Relaxed structures: In7P3Bi2Sb2

In In7P3Bi2Sb2, every In atom was replaced by Al or Ga. Each began in the structure of In7P3Bi2Sb2, and the atoms and the lattice relaxed within its symmetry.

In7P3Bi2Sb2 (R3m), relaxed in r2SCAN:
{"group": "R3m", "cell": {"a": 4.471, "c": 77.221}, "sites": [["Bi", "3a", 0, 0, 0.397], ["Bi", "3a", 0, 0, 0.6778], ["In", "3a", 0, 0, 0.1441], ["In", "3a", 0, 0, 0.2866], ["In", "3a", 0, 0, 0.4349], ["In", "3a", 0, 0, 0.5697], ["In", "3a", 0, 0, 0.7152], ["In", "3a", 0, 0, 0.853], ["In", "3a", 0, 0, 0.9957], ["P", "3a", 0, 0, 0.1106], ["P", "3a", 0, 0, 0.8199], ["P", "3a", 0, 0, 0.9626], ["Sb", "3a", 0, 0, 0.2499], ["Sb", "3a", 0, 0, 0.5332]]}

In7P3Bi2Sb2 (R3m), relaxed in PBEsol:
{"group": "R3m", "cell": {"a": 4.443, "c": 76.905}, "sites": [["Bi", "3a", 0, 0, 0.3222], ["Bi", "3a", 0, 0, 0.6028], ["In", "3a", 0, 0, 0.0045], ["In", "3a", 0, 0, 0.147], ["In", "3a", 0, 0, 0.2849], ["In", "3a", 0, 0, 0.4304], ["In", "3a", 0, 0, 0.5649], ["In", "3a", 0, 0, 0.7134], ["In", "3a", 0, 0, 0.8559], ["P", "3a", 0, 0, 0.0376], ["P", "3a", 0, 0, 0.1802], ["P", "3a", 0, 0, 0.8893], ["Sb", "3a", 0, 0, 0.4668], ["Sb", "3a", 0, 0, 0.7501]]}

Al7P3Bi2Sb2 (R3m), relaxed in PBEsol:
{"group": "R3m", "cell": {"a": 4.172, "c": 72.042}, "sites": [["Al", "3a", 0, 0, 0.1438], ["Al", "3a", 0, 0, 0.287], ["Al", "3a", 0, 0, 0.4354], ["Al", "3a", 0, 0, 0.5697], ["Al", "3a", 0, 0, 0.7153], ["Al", "3a", 0, 0, 0.8524], ["Al", "3a", 0, 0, 0.9955], ["Bi", "3a", 0, 0, 0.3974], ["Bi", "3a", 0, 0, 0.6777], ["P", "3a", 0, 0, 0.1108], ["P", "3a", 0, 0, 0.8195], ["P", "3a", 0, 0, 0.9626], ["Sb", "3a", 0, 0, 0.2501], ["Sb", "3a", 0, 0, 0.5329]]}

Ga7P3Bi2Sb2 (R3m), held on the lattice of In7P3Bi2Sb2, relaxed in r2SCAN:
{"group": "R3m", "cell": {"a": 4.472, "c": 77.193}, "sites": [["Bi", "3a", 0, 0, 0.3962], ["Bi", "3a", 0, 0, 0.6766], ["Ga", "3a", 0, 0, 0.1445], ["Ga", "3a", 0, 0, 0.286], ["Ga", "3a", 0, 0, 0.4358], ["Ga", "3a", 0, 0, 0.5695], ["Ga", "3a", 0, 0, 0.7152], ["Ga", "3a", 0, 0, 0.8533], ["Ga", "3a", 0, 0, 0.9947], ["P", "3a", 0, 0, 0.1122], ["P", "3a", 0, 0, 0.8212], ["P", "3a", 0, 0, 0.9629], ["Sb", "3a", 0, 0, 0.249], ["Sb", "3a", 0, 0, 0.5329]]}

Ga7P3Bi2Sb2 (R3m), held on the lattice of In7P3Bi2Sb2, relaxed in PBEsol:
{"group": "R3m", "cell": {"a": 4.445, "c": 76.839}, "sites": [["Bi", "3a", 0, 0, 0.3965], ["Bi", "3a", 0, 0, 0.6767], ["Ga", "3a", 0, 0, 0.1446], ["Ga", "3a", 0, 0, 0.286], ["Ga", "3a", 0, 0, 0.436], ["Ga", "3a", 0, 0, 0.5694], ["Ga", "3a", 0, 0, 0.7151], ["Ga", "3a", 0, 0, 0.8532], ["Ga", "3a", 0, 0, 0.9945], ["P", "3a", 0, 0, 0.1122], ["P", "3a", 0, 0, 0.8212], ["P", "3a", 0, 0, 0.9627], ["Sb", "3a", 0, 0, 0.249], ["Sb", "3a", 0, 0, 0.5329]]}
